B7N4Sb3 (I-4m2)

This crystal was derived from B7N4P3 (I-4m2; itself made from BN by substitution) by replacing P by Sb.

r2SCAN: meta-GGA DFT (our DFT code), gave the structure
PBEsol: plane-wave DFT (our DFT code), relaxed for itself
PET-OMat-S: machine-learned potential, relaxed for itself

Computing times, on virtual CPUs of a shared AMD EPYC server
Method | k-points | One run
r2SCAN (our DFT code) | 10×10×10 | 2.4 min on 1 CPU
PBEsol (our DFT code) | 10×10×10 | 78 s on 1 CPU
SCAN+rVV10 (VASP) | 10×10×10 | not given
HSE06 (our DFT code) | 6×6×6 | 78 s on 4 CPUs
HSEsol (our DFT code) | 6×6×6 | 76 s on 4 CPUs
PET-OMat-S | n/a | under 1 s on 1 CPU
One run is the wall time to compute the 14-atom cell from scratch, at fixed geometry with those k-points, plus any analysis of its bands, orbitals and charges, which differs between methods.

An atom moved by 1.5 Å as the cell relaxed, so its bonds may not be those that it was built with. The cell's proportions changed by 53% as it relaxed. A machine-learned potential finds that this structure, once disturbed, distorts and gains at least 432 meV per atom. The density of states is a broadened average over interpolated bands, and can be 20% or more from the value at the Fermi level itself.

The crystal is tetragonal (I-4m2). Its primitive cell in POSCAR format:
B7N4Sb3
1.0
0 -2.7279 0
-2.7279 0 0
1.3639 -1.3639 -20.9765
B N Sb
7 4 3
Direct
0.5827 0.4173 0.8346
0.0417 0.9583 0.9165
0.5 0.5 0
0.9583 0.0417 0.0835
0.4173 0.5827 0.1654
0.7988 0.2012 0.4024
0.2012 0.7988 0.5976
0.0628 0.4372 0.8745
0.5209 0.9791 0.9582
0.9791 0.5209 0.0418
0.4372 0.0628 0.1255
0.8693 0.6307 0.2615
0.25 0.25 0.5
0.6307 0.8693 0.7385

At 0 K, PBEsol finds it unstable, with imaginary vibration at the zone centre (down to 35i cm⁻¹). In r2SCAN it is unstable against its elements.

Formation energy (eV/atom): r2SCAN gives 0.234, PBEsol gives 0.160, PET-OMat-S gives 0.213
Volume per atom (Å³): r2SCAN gives 11.15, PBEsol gives 10.79, PET-OMat-S gives 11.20
Density of states within 0.4 eV of E_F (states/eV per atom): r2SCAN gives 0.19, PBEsol gives 0.20
Highest phonon at Γ (cm⁻¹): PBEsol gives 1104, PET-OMat-S gives 1054

It has no band gap in r2SCAN, and the states at the Fermi level are mainly B p and Sb p.